Relaxed structures: Li2InFeO4

In Li2InFeO4, one Fe atom in 4 was replaced by Ti or Co. All runs used one cell of 32 atoms, in which the atoms and the lattice relaxed.

Ti substituting for Fe in Li2InFeO4 (F222), 1 in 4, spin-polarized, relaxed in PBE (VASP):
32
Lattice="-4.2495 4.2495 0.0002 6.3731 2.1238 4.6254 6.3733 2.1236 -4.6256" pbc="T T T"
O 6.372 2.123 -2.586
In 2.125 4.238 -2.278
In 6.373 4.258 -2.28
Li 4.243 2.134 -2.129
Li 4.254 6.364 -2.136
O -0.003 4.21 -2.013
O 4.249 4.249 -2.033
O 8.499 4.286 -2.015
O -2.255 4.246 -0.151
O 10.749 4.249 -0.154
O 2.133 4.239 -0.068
O 6.364 4.257 -0.069
Li 2.107 2.107 -0.007
Li 6.373 2.124 -0.007
Fe 8.498 4.248 -0.008
Fe 0.002 4.251 -0.007
Fe 4.252 4.252 -0.007
Li 6.391 6.391 -0.007
O -0.003 1.994 0.137
O 4.24 2.132 0.053
O 4.257 6.364 0.054
O 8.498 6.499 0.139
O -0.04 4.246 1.998
O 4.249 4.249 2.018
O 8.536 4.25 2
Li 2.134 4.243 2.114
Li 6.364 4.254 2.121
In 4.238 2.124 2.263
In 4.259 6.373 2.265
O 2.123 6.372 2.571
Ti 6.373 2.123 4.618
Li 4.248 4.248 4.618

Co substituting for Fe in Li2InFeO4 (F222), 1 in 4, spin-polarized, relaxed in PBE (VASP) (doubtful):
{"group": "I222", "cell": {"a": 5.969, "b": 9.277, "c": 11.951}, "sites": [["Co", "2a", 0, 0, 0], ["Fe", "2c", 0, 0, 0.5], ["Fe", "4j", 0, 0.5, 0.2375], ["In", "8k", 0.2493, 0.2576, 0.6246], ["Li", "2b", 0, 0.5, 0.5], ["Li", "2d", 0, 0.5, 0], ["Li", "4i", 0, 0, 0.2503], ["Li", "8k", 0.2496, 0.2193, 0.8754], ["O", "4g", 0, 0.2075, 0], ["O", "4h", 0, 0.2204, 0.5], ["O", "8k", 0.0044, 0.2843, 0.7525], ["O", "8k", 0.2456, 0.005, 0.124], ["O", "8k", 0.2496, 0.4825, 0.1229]]}
